Computed properties of Ga2Al3B3N8 (Pm)

The starting structure is that of AlN (P6_3mc), with 3/8 of the Al replaced by B and 1/4 of the Al replaced by Ga in one ordered arrangement.

Structure relaxed by PBEsol in the program VASP. Also run on that structure: the hybrid HSE06 (VASP) and r2SCAN+D4 (VASP). Relaxed separately: the machine-learned potential PET-OMAD-S.

Computing times, on virtual CPUs of a shared Intel Xeon server
Method | k-points | One run
PBEsol (VASP) | 5×9×3 | 3.2 min on 1 CPU
r2SCAN+D4 (VASP) | 5×9×3 | 3.6 min on 2 CPUs
HSE06 (VASP) | 3×5×2 | 6.8 min on 8 CPUs
PET-OMAD-S | n/a | under 1 s on 1 CPU
One run is the wall time to compute the 16-atom cell from scratch, at fixed geometry with those k-points, plus any analysis of its bands, orbitals and charges, which differs between methods.

The crystal is monoclinic (Pm). Its primitive cell in extended XYZ format, in Å:
16
Lattice="5.1389 0 -0.0011 0 2.9073 0 -0.002 0 9.4663" pbc="T T T"
B 4.419 0 4.671
B 0.747 0 7.001
B 0.827 0 2.393
N 3.58 1.454 5.075
N 4.491 0 7.629
N 3.384 1.454 0.539
N 4.55 0 3.096
N 0.689 0 5.42
N 1.53 1.454 7.539
N 0.809 0 0.823
N 1.561 1.454 2.889
Al 4.312 0 0.006
Al 1.666 1.454 4.754
Al 1.637 1.454 0.036
Ga 3.44 1.454 6.996
Ga 3.458 1.454 2.464

Al has 4 N at 1.80 to 1.97 Å; Ga has 4 N at 1.90 to 1.98 Å; B has 4 N at 1.53 to 1.74 Å.

Property | Method and value
Band gap (eV) | PBEsol gives 3.51, HSE06 gives 4.92, r2SCAN+D4 gives 4.03
Formation energy (eV/atom) | PBEsol gives −0.997, PET-OMAD-S gives −0.983
Volume per atom (Å³) | PBEsol gives 8.84, PET-OMAD-S gives 8.84
Mean static permittivity | PBEsol gives 11.8
Bulk modulus (GPa) | PET-OMAD-S gives 236
Mean electronic permittivity | PBEsol gives 5.17

In PBEsol the gap is direct; the valence edge is mainly N p.

At 0 K, PBEsol finds no imaginary vibration at the zone centre.